Crystal record: W2CoIrSi2 (R-3m)

W2CoIrSi2 was derived from Ta2CoNiSi2 (R-3m; itself made from NiSi2 by substitution) by replacing Ta by W, then replacing Ni by Ir.

Our DFT code relaxed the cell in r2SCAN, with our DFT code's soft PAW datasets, plane waves to 500 eV, Gaussian smearing of 0.1 eV. That geometry also served for RPA@r2SCAN (VASP). A copy was also relaxed with the hybrid HSE06 (our DFT code) and PBEsol (our DFT code).

Computing times, on virtual CPUs of a shared AMD EPYC server
Method | k-points | One run
r2SCAN (our DFT code) | 12×12×12 | 1.9 min on 1 CPU
PBEsol (our DFT code) | 12×12×12 | 77 s on 1 CPU
r2SCAN+rVV10 (our DFT code) | 12×12×12 | 76 s on 1 CPU
HSE06 (our DFT code) | 10×10×10 | 2.6 min on 12 CPUs
HSE03 (our DFT code) | 10×10×10 | 2.7 min on 12 CPUs
RPA@r2SCAN (VASP) | n/a | not given
One run is the wall time to compute the 6-atom cell from scratch, at fixed geometry with those k-points, plus any analysis of its bands, orbitals and charges, which differs between methods. The RPA's time for a cell covers about twenty starts of its program, on the primitive cell and several k-meshes, which count as one run.

The properties listed below are for a state with no moment on Co. The RPA's numerical error is about 5 meV per atom in a crystal with a clear gap and 15 in one without, or at times three times that, so it doesn't resolve smaller differences. Its formation energies count from magnetic elements whose own energies can be 0.1 to 0.2 eV per atom off. HSE06 tends to make a metal's bands too wide and its moments too large, so a GGA is often nearer to measurement. The density of states is a broadened average over interpolated bands, and can be 20% or more from the value at the Fermi level itself.

The crystal is trigonal (R-3m). Its primitive cell in extended XYZ format, in Å:
6
Lattice="4.1216 0 0 -2.0608 -3.5694 0 0 2.3796 -6.4658" pbc="T T T"
Si 2.061 1.19 -5.753
Si 0 -2.38 -0.713
Co 0 0 0
Ir 2.061 1.19 -3.233
W 2.061 -1.19 -4.068
W 0 0 -2.398

In r2SCAN it is unstable against its elements.

Method | Formation energy (eV/atom) | Volume per atom (Å³) | Density of states at E_F (states/eV per atom)
r2SCAN | 0.165 | 15.85 | 0.59
HSE06 | 0.250 | 15.69 | 0.46
PBEsol | 0.109 | 15.71 | 0.62
RPA@r2SCAN | 0.253 | n/a | n/a

It has no band gap in r2SCAN, and the states at the Fermi level are mainly W d. It has none in HSE06 or HSE03 either. The machine-learned potential MACE-MPA-0 has no result, as it relaxes the crystal to another structure.